Relaxed structures: NO2

In NO2, every N atom was replaced by P or As. Each began in the structure of NO2, and the atoms and the lattice relaxed within its symmetry.

NO2 (P21/c), relaxed in r2SCAN+D3(BJ) (VASP):
{"group": "P2_1/c", "cell": {"a": 5.83, "b": 4.559, "c": 6.335, "beta": 119.35}, "sites": [["N", "4e", 0.1627, 0.5056, 0.5191], ["O", "4e", 0.2036, 0.1892, 0.915], ["O", "4e", 0.2907, 0.7053, 0.6435]]}

NO2 (P21/c), relaxed in rev-vdW-DF2 (VASP):
{"group": "P2_1/c", "cell": {"a": 5.912, "b": 4.603, "c": 6.462, "beta": 119.19}, "sites": [["N", "4e", 0.164, 0.5061, 0.5191], ["O", "4e", 0.2058, 0.1891, 0.9181], ["O", "4e", 0.2894, 0.7066, 0.6401]]}

NO2 (P21/c), relaxed in r2SCAN+rVV10 (VASP):
{"group": "P2_1/c", "cell": {"a": 5.782, "b": 4.5, "c": 6.274, "beta": 119.57}, "sites": [["N", "4e", 0.1635, 0.506, 0.5192], ["O", "4e", 0.2047, 0.1916, 0.9144], ["O", "4e", 0.2928, 0.7088, 0.6448]]}

PO2 (P21/c), relaxed in r2SCAN+D3(BJ) (VASP):
{"group": "P2_1/c", "cell": {"a": 6.029, "b": 5.573, "c": 4.701, "beta": 110.63}, "sites": [["O", "4e", 0.1561, 0.1833, 0.7373], ["O", "4e", 0.3669, 0.5882, 0.7052], ["P", "4e", 0.1772, 0.0779, 0.0605]]}

PO2 (P21/c), relaxed in rev-vdW-DF2 (VASP):
{"group": "P2_1/c", "cell": {"a": 6.136, "b": 5.644, "c": 4.699, "beta": 109.47}, "sites": [["O", "4e", 0.1533, 0.1778, 0.7254], ["O", "4e", 0.3632, 0.5846, 0.7028], ["P", "4e", 0.1749, 0.078, 0.0555]]}

PO2 (P21/c), relaxed in r2SCAN+rVV10 (VASP):
{"group": "P2_1/c", "cell": {"a": 6.025, "b": 5.552, "c": 4.697, "beta": 110.65}, "sites": [["O", "4e", 0.1574, 0.1819, 0.7367], ["O", "4e", 0.367, 0.5904, 0.7067], ["P", "4e", 0.1778, 0.0773, 0.0607]]}

AsO2 (Pmna), relaxed in r2SCAN+D3(BJ) (VASP):
{"group": "Pmna", "cell": {"a": 5.917, "b": 4.899, "c": 5.36}, "sites": [["As", "4h", 0, 0.2401, 0.0906], ["O", "4g", 0.25, 0.1352, 0.25], ["O", "4h", 0, 0.4114, 0.7926]]}

AsO2 (Pmna), relaxed in rev-vdW-DF2 (VASP):
{"group": "Pmna", "cell": {"a": 6.137, "b": 5.111, "c": 5.277}, "sites": [["As", "4h", 0, 0.2501, 0.0971], ["O", "4g", 0.25, 0.1379, 0.25], ["O", "4h", 0, 0.412, 0.7843]]}

AsO2 (Pmna), relaxed in r2SCAN+rVV10 (VASP):
{"group": "Pmna", "cell": {"a": 5.926, "b": 4.904, "c": 5.34}, "sites": [["As", "4h", 0, 0.2401, 0.0905], ["O", "4g", 0.25, 0.1348, 0.25], ["O", "4h", 0, 0.4117, 0.7914]]}
